Computed properties of Hf2TiV6Mn3 (Immm)

Hf2TiV6Mn3 was derived from TiV2Mn (Immm) by replacing 66.7% of the Ti by Hf in an ordered pattern.

How was it computed?
Our DFT code relaxed the cell in r2SCAN, with our DFT code's soft PAW datasets, plane waves to 500 eV, Gaussian smearing of 0.1 eV. That geometry also served for AM05 (VASP). A copy was also relaxed with PBEsol (our DFT code) and the machine-learned potential PET-OMat-S.

Computing times, on virtual CPUs of a shared AMD EPYC server
Method | k-points | One run
r2SCAN (our DFT code) | 8×8×8 | 2.8 min on 1 CPU
PBEsol (our DFT code) | 8×8×8 | 1.8 min on 1 CPU
AM05 (VASP) | 8×8×8 | not given
r2SCAN-L (VASP) | 8×8×8 | not given
r2SCAN+rVV10 (our DFT code) | 8×8×8 | 55 s on 2 CPUs
PET-OMat-S | n/a | under 1 s on 1 CPU
One run is the wall time to compute the 12-atom cell from scratch, at fixed geometry with those k-points, plus any analysis of its bands, orbitals and charges, which differs between methods.

The properties listed below are for a state with no moment on Mn. The formation energy's elemental references include antiferromagnetic fcc Mn. The density of states is a broadened average over interpolated bands, and can be 20% or more from the value at the Fermi level itself.

Where are the atoms?
data_Hf2TiV6Mn3
_symmetry_space_group_name_H-M 'Immm'
_symmetry_Int_Tables_number 71
_cell_length_a 4.266
_cell_length_b 8.787
_cell_length_c 8.989
_cell_angle_alpha 90
_cell_angle_beta 90
_cell_angle_gamma 90
loop_
_atom_site_label
_atom_site_fract_x
_atom_site_fract_y
_atom_site_fract_z
Hf1 0 0 0.3305
Ti1 0 0 0
V1 0 0.2675 0.1641
V2 0.5 0.2242 0
Mn1 0 0.5 0
Mn2 0.5 0 0.1609

What is known of its stability?
At 0 K, r2SCAN finds no imaginary vibration at the zone centre. Its r2SCAN energy of mixing from TiV2Mn and HfV2Mn in the Immm structure is +4 meV/atom.

What does the calculation predict?
Property | r2SCAN | PBEsol | PET-OMat-S | AM05
Formation energy (eV/atom) | 0.012 | −0.084 | −0.097 | n/a
Volume per atom (Å³) | 14.04 | 13.69 | 14.27 | n/a
Bulk modulus (GPa) | n/a | 186 | 169 | n/a
Density of states within 0.4 eV of E_F (states/eV per atom) | 0.98 | 1.03 | n/a | 1.06
Shear modulus (GPa) | n/a | 54 | 61 | n/a
Debye temperature from elasticity (K) | n/a | 347 | 370 | n/a

It has no band gap in r2SCAN.